Pb6ZnSe7 (R-3m)

Pb6ZnSe7 was built from Pb6ZnTe7 (R-3m; itself made from PbTe by substitution) by replacing Te by Se.

How was it computed?
Structure relaxed by PBEsol in a DFT program. Also run on that structure: the hybrid HSE06. Relaxed separately: the machine-learned potential MACE-MPA-0.

Computing times, on virtual CPUs of a shared Intel Xeon (Granite Rapids) server
Method | k-points | One run
PBEsol | 7×7×7 | 2.6 min on 2 CPUs
r2SCAN | 7×7×7 | 4.4 min on 2 CPUs
HSE06 | 4×4×4 | 3.7 min on 12 CPUs
MACE-MPA-0 | n/a | under 1 s on 1 CPU
One run is the wall time to compute the 14-atom cell from scratch, at fixed geometry with those k-points, plus any analysis of its bands, orbitals and charges, which differs between methods.

A machine-learned potential finds that this structure, once disturbed, distorts and gains at least 16 meV per atom. Spin-orbit coupling is left out of the properties listed below, though the crystal holds Pb.

Where are the atoms?
data_Pb6ZnSe7
_symmetry_space_group_name_H-M 'R-3m'
_symmetry_Int_Tables_number 166
_cell_length_a 4.227
_cell_length_b 4.227
_cell_length_c 72.774
_cell_angle_alpha 90
_cell_angle_beta 90
_cell_angle_gamma 120
loop_
_atom_site_label
_atom_site_fract_x
_atom_site_fract_y
_atom_site_fract_z
Zn1 0 0 0.5
Se1 0 0 0
Se2 0 0 0.2839
Se3 0 0 0.4323
Se4 0 0 0.1488
Pb1 0 0 0.3581
Pb2 0 0 0.0742
Pb3 0 0 0.2098

Zn has 6 Se at 2.77 Å; Pb has 6 Se at 3.03 to 3.06 Å.

What does the calculation predict?
Method | Band gap (eV) | Formation energy (eV/atom) | Volume per atom (Å³)
PBEsol | 0.00 | −0.497 | 26.81
HSE06 | 0.42 | n/a | n/a
MACE-MPA-0 | n/a | −0.526 | 28.38

It has no band gap in PBEsol.

What is known of its stability?
At 0 K, MACE-MPA-0 finds it unstable against strain.